Triclinic Ba2Sr2Ti2Se5S3 from first principles

This crystal was derived from BaSrTiS4 (P21/m) by replacing 62.5% of the S by Se in an ordered pattern.

The geometry is from HSE06 (our DFT code, 420 eV cutoff). Values from r2SCAN (our DFT code), r2SCAN+SOC (our DFT code) and the machine-learned potential MACE-MPA-0 follow a separate relaxation.

Computing times, on virtual CPUs of a shared AMD EPYC server
Method | k-points | One run
HSE06 (our DFT code) | 3×3×2 | 1.8 min on 2 CPUs
r2SCAN (our DFT code) | 4×4×3 | 2.4 min on 1 CPU
SCAN+rVV10 (VASP) | 4×4×3 | not given
r2SCAN+SOC (our DFT code) | 4×4×3 | 1.7 min on 6 CPUs
DD-RSH-CAM (VASP) | 2×2×2 | not given
MACE-MPA-0 | n/a | under 1 s on 1 CPU
One run is the wall time to compute the 14-atom cell from scratch, at fixed geometry with those k-points, plus any analysis of its bands, orbitals and charges, which differs between methods. One run of DD-RSH-CAM (VASP) leaves out the run for its permittivity. Semilocal runs correct the energies, forces and stresses of HSE06 (our DFT code) for a coarse k-mesh, and a single run's time leaves them out.

The formation energy's elemental references include the S8 molecule. The HSE06 k-mesh is coarse, which can put its gap about 0.05 eV off.

The crystal is triclinic (P1). Its primitive cell in extended XYZ format, in Å:
14
Lattice="7.0744 -0.0749 -0.023 -0.0733 6.9915 -0.0266 -2.806 -0.0031 8.3905" pbc="T T T"
S 6.237 4.903 0.523
S 1.414 3.493 6.27
S 2.777 0.01 2.089
Se -1.946 1.547 7.721
Se 4.656 5.117 5.274
Se -0.481 1.691 3.063
Se 2.797 3.562 2.061
Se 1.463 0.02 6.375
Ti 2.815 5.142 6.788
Ti 1.4 1.687 1.603
Sr -0.762 5.328 7.962
Sr 4.94 1.94 0.376
Ba 0.365 5.236 3.578
Ba 3.765 1.726 4.731

Sr has 3 S at 3.03 to 3.37 and 4 Se at 3.14 to 3.46 Å.

Property | HSE06 | r2SCAN | r2SCAN+SOC | MACE-MPA-0
Band gap (eV) | 2.93 | 2.30 | 2.26 | n/a
Formation energy (eV/atom) | −1.914 | −2.005 | −2.004 | −1.729
Volume per atom (Å³) | 29.61 | 29.57 | 29.57 | 30.82
Bulk modulus (GPa) | n/a | n/a | n/a | 27
Harmonic-mean electron mass (m_e) | n/a | 1.480 | 1.480 | n/a
Shear modulus (GPa) | n/a | n/a | n/a | 13

In HSE06 the gap is nearly direct. PBEsol in our DFT code disagrees on the harmonic-mean electron mass, giving 1.099 m_e.

At 0 K, HSE06 finds no imaginary vibration at the zone centre.